Crystal record: V2Ta4C3N3 (P3m1)

This crystal was derived from Nb2W4C3N3 (P3m1; itself made from WN by substitution) by replacing Nb by V, then replacing W by Ta.

The geometry is from r2SCAN (our DFT code, 500 eV cutoff) under symmetry constraints. Values from the hybrid HSE06 (our DFT code) and PBEsol (our DFT code) follow a separate relaxation.

Computing times, on virtual CPUs of a shared AMD EPYC server
Method | k-points | One run
r2SCAN (our DFT code) | 12×12×2 | 49 s on 1 CPU
PBEsol (our DFT code) | 12×12×2 | 32 s on 1 CPU
r2SCAN+rVV10 (our DFT code) | 12×12×2 | 38 s on 1 CPU
MS-PBEl (VASP) | 12×12×2 | not given
HSE06 (our DFT code) | 11×11×2 | 76 s on 4 CPUs
PBEsol+DMFT (w2dynamics) | 16×16×2 | not given
One run is the wall time to compute the 12-atom cell from scratch, at fixed geometry with those k-points, plus any analysis of its bands, orbitals and charges, which differs between methods. DMFT's k-points and times are for primitive cells, which can have fewer atoms, and one run covers its bands and all the iterations of its loop.

The formation energy's elemental references include diamond-cubic C. HSE06 tends to make a metal's bands too wide and its moments too large, so a GGA is often nearer to measurement. The density of states is a broadened average over interpolated bands, and can be 20% or more from the value at the Fermi level itself.

data_V2Ta4C3N3
_symmetry_space_group_name_H-M 'P3m1'
_symmetry_Int_Tables_number 156
_cell_length_a 2.936
_cell_length_b 2.936
_cell_length_c 16.742
_cell_angle_alpha 90
_cell_angle_beta 90
_cell_angle_gamma 120
loop_
_atom_site_label
_atom_site_fract_x
_atom_site_fract_y
_atom_site_fract_z
C1 0 0 0.3423
C2 0 0 0.6692
C3 0 0 0.8254
N1 0 0 0.999
N2 0 0 0.1677
N3 0 0 0.4977
V1 0.3333 0.6667 0.4184
V2 0.3333 0.6667 0.747
Ta1 0.3333 0.6667 0.0832
Ta2 0.3333 0.6667 0.2565
Ta3 0.3333 0.6667 0.584
Ta4 0.3333 0.6667 0.9096

Formation energy (eV/atom): r2SCAN gives −0.779, HSE06 gives −0.725, PBEsol gives −0.761
Volume per atom (Å³): r2SCAN gives 10.41, HSE06 gives 10.28, PBEsol gives 10.25
Bulk modulus (GPa): r2SCAN gives 320, PBEsol gives 325
Density of states within 0.4 eV of E_F (states/eV per atom): r2SCAN gives 0.56, HSE06 gives 0.45, PBEsol gives 0.58
Shear modulus (GPa): r2SCAN gives 181, PBEsol gives 190

It has no band gap in r2SCAN, and the states at the Fermi level are mainly V d and Ta d. It has none in HSE06 either. Dynamical mean-field theory (PBEsol+DMFT in w2dynamics; U = 5.8 eV and J = 0.64 eV on V d; a static U of 6 eV on N p) describes the paramagnet at 600 K. Such results depend on U and J, and some true Mott insulators stay metals. The paramagnet is a Fermi liquid. It has a mass enhancement of 1.1 and no large unscreened d moment.

At 0 K, PBEsol finds no imaginary vibration at the zone centre.